KRbTiCl5 (Pmmm)

KRbTiCl5 was derived from Rb2TiF5 (P4/mmm) by replacing F by Cl, then making a 1 + 1 superlattice of Rb and K (100) planes (on the ordered crystal's own axes).

Structure relaxed by r2SCAN in the program VASP. Relaxed separately: PBEsol (GPAW) and the machine-learned potential MACE-MPA-0.

Computing times, on virtual CPUs of a shared Intel Xeon server
Method | k-points | One run
r2SCAN (VASP) | 8×5×5 | not given
PBEsol (GPAW) | 8×5×5 | 3.5 min on 6 CPUs
rMS-RPBEl (VASP) | 8×5×5 | not given
HSE06 (VASP) | 4×3×3 | not given
MACE-MPA-0 | n/a | under 1 s on 1 CPU
PBEsol+DMFT (w2dynamics) | 8×6×6 | not given
One run is the wall time to compute the 8-atom cell from scratch, at fixed geometry with those k-points, plus any analysis of its bands, orbitals and charges, which differs between methods. DMFT's k-points and times are for primitive cells, which can have fewer atoms, and one run covers its bands and all the iterations of its loop.

r2SCAN tends to overstate a metal's moments. r2SCAN often misses the gap of magnetic compounds like this one. The density of states is a broadened average over interpolated bands, and can be 20% or more from the value at the Fermi level itself. The spins were started parallel, and another order may lie lower. The k-mesh alone can make changes of about 3% in the density of states, so its trend here is hardly resolved. A review of the runs doubts the band gap from PBEsol+DMFT (w2dynamics), as the run may have ended in a false, metastable or unconverged electronic or spin state.

Property | r2SCAN | PBEsol | MACE-MPA-0
Formation energy (eV/atom) | −2.087 | −1.868 | −1.924
Spin moment per atom (μB) | 0.12 | 0.12 | n/a
Volume per atom (Å³) | 30.04 | 28.94 | 31.08
Bulk modulus (GPa) | n/a | n/a | 15
Density of states within 0.4 eV of E_F (states/eV per atom) | 0.27 | 0.35 | n/a

It has no band gap in r2SCAN, and the states at the Fermi level are mainly Ti d. r2SCAN in the program GPAW has no result, as it didn't converge within the allowed steps. Dynamical mean-field theory (PBEsol+DMFT in w2dynamics; U = 4.6 eV and J = 0.57 eV on Ti d; a static U of 4 eV on Cl p) describes the paramagnet at 600 K. Such results depend on U and J, and a gap is typically 0.6 eV off. The paramagnet is an insulator, whose states are 87% Ti d just below the gap and 91% just above. It has a gap of about 0.4 eV and unscreened d moments of up to 1.0 μB.

At 0 K, MACE-MPA-0 finds a vibration that is very soft or unstable.

Orthorhombic, Pmmm (No. 47), with a = 4.772 Å, b = 7.024 Å, c = 7.171 Å
Cl 1b (1/2, 0, 0), 4u (0, 0.244, 0.237)
Ti 1a (0, 0, 0)
K 1f (1/2, 1/2, 0)
Rb 1d (1/2, 0, 1/2)